Orthorhombic DyFeB4 from first principles

The starting structure is Materials Project mp-1191987.

VASP relaxed the atoms and the lattice in PBE, with PBE PAW potentials (B, Fe_pv, Dy_3), a 520 eV cutoff, Gaussian smearing of 0.1 eV and 5×2×8 k-points along the computed cell's own vectors. The spins are collinear and spin–orbit coupling is left out, so no moment has an orbital part. An atom's moment is the part within a sphere round it, so the atoms' moments needn't add up to the cell's.

Computing times, on virtual CPUs of a shared Intel Xeon server
Method | k-points | Work | Runs | Total CPU time
PBE (VASP) | 5×2×8 | 1 cell of 24 atoms, relaxed | 4 | 2.2 h
A total includes any relaxation, mostly from another method's geometry, and further runs for band edges, spin states, other properties or references, whose cells and meshes can differ.

The 4f electrons of Dy are frozen in the core, as in Dy³⁺, so no computed moment includes theirs. By Hund's rules the free ion has 10 μB, from spin and orbit together, and a crystal's field can lower that. The PBE formation energy is against the pure elements, each relaxed by the same method, and has no fitted corrections. In a test on known compounds, such values lay typically 0.05 eV per atom from measured enthalpies, and over 0.18 in one case of ten. It doesn't show whether the crystal is stable against other compounds.

The crystal is orthorhombic (Pbam). Its 24-atom cell in extended XYZ format, in Å:
24
Lattice="5.8869 0 0 0 11.3913 0 0 0 3.3763" pbc="T T T"
B 4.602 2.09 1.688
B 1.285 9.301 1.688
B 1.659 3.605 1.688
B 4.228 7.786 1.688
B 5.067 0.362 1.688
B 0.819 11.029 1.688
B 2.124 5.333 1.688
B 3.763 6.058 1.688
B 5.232 5.173 1.688
B 0.655 6.218 1.688
B 2.289 0.523 1.688
B 3.598 10.869 1.688
B 5.744 3.53 1.688
B 0.143 7.861 1.688
B 2.801 2.166 1.688
B 3.086 9.225 1.688
Fe 3.726 1.006 0
Fe 2.161 10.385 0
Fe 0.783 4.689 0
Fe 5.104 6.702 0
Dy 3.688 3.982 0
Dy 2.199 7.409 0
Dy 0.745 1.713 0
Dy 5.142 9.678 0

Spin moments in μB, without the 4f electrons of Dy, in the same order of atoms:
PBE: 0.00 0.00 0.00 0.00 0.00 0.00 0.00 0.00 0.00 0.00 0.00 0.00 0.00 0.00 0.00 0.00 0.00 0.00 0.00 0.00 0.00 0.00 0.00 0.00

Property | Method and value
Net spin moment of the 24-atom cell, without the 4f electrons of Dy | PBE gives 0.00 μB
Formation energy | PBE gives −0.619 eV/atom
Volume | PBE gives 9.43 Å³ per atom

In PBE the state given has no atom with a moment of 0.1 μB or more, and no gap or one of under 0.1 eV. Its spins started with sizes of 3 μB on Fe. The crystal was first relaxed from a start with parallel spins, and two other patterns of signs were then tried at that geometry. Both ended with much the same moments as the first. An order that wasn't tried may lie lower. The relaxation kept the symmetry of the atoms and their starting spins. Any distortions of under 0.02 Å were then averaged out.